Crystal record: Ti4CP2 (P-62m)

This crystal was modelled from V4CP2 (P-62m) by replacing V by Ti.

PBE: plane-wave DFT (GPAW), gave the structure
SevenNet-l3i5: machine-learned potential, relaxed for itself
SCAN: meta-GGA DFT (VASP), at the PBE geometry

Computing times, on virtual CPUs of a shared server
Method | k-points | One run
PBE (GPAW) | 4×4×11 | 4.3 min on 8 CPUs
SCAN (VASP) | 4×4×11 | not given
SevenNet-l3i5 | n/a | 1.4 s on 1 CPU
One run is the wall time to compute the 21-atom cell from scratch, at fixed geometry with those k-points, plus any analysis of its bands, orbitals and charges, which differs between methods.

The density of states is a broadened average over interpolated bands, and can be 20% or more from the value at the Fermi level itself. The formation energy's elemental references include diamond-cubic C and orthorhombic P.

Formation energy (eV/atom): PBE gives −1.096, SevenNet-l3i5 gives −1.170
Volume per atom (Å³): PBE gives 13.73, SevenNet-l3i5 gives 13.69
Bulk modulus (GPa): SevenNet-l3i5 gives 153
Density of states within 0.4 eV of E_F (states/eV per atom): PBE gives 0.65, SCAN gives 0.59

It has no band gap in PBE, and the states at the Fermi level are mainly Ti d.

At 0 K, SevenNet-l3i5 finds no imaginary vibration in a supercell of 42 atoms.

The crystal is hexagonal (P-62m). Its primitive cell in fractional coordinates:
a, b, c = 10.074, 10.074, 3.28 Å; α, β, γ = 90°, 90°, 120°
C 0 0.674 0
C 0.326 0.326 0
C 0.674 0 0
P 0 0 0
P 0.6667 0.3333 0.5
P 0.3333 0.6667 0.5
P 0 0.2837 0.5
P 0.7163 0.7163 0.5
P 0.2837 0 0.5
Ti 0.8159 0 0.5
Ti 0.1841 0.1841 0.5
Ti 0 0.8159 0.5
Ti 0 0.5337 0.5
Ti 0.4663 0.4663 0.5
Ti 0.5337 0 0.5
Ti 0.4483 0.2064 0
Ti 0.7936 0.2419 0
Ti 0.7581 0.5517 0
Ti 0.5517 0.7581 0
Ti 0.2419 0.7936 0
Ti 0.2064 0.4483 0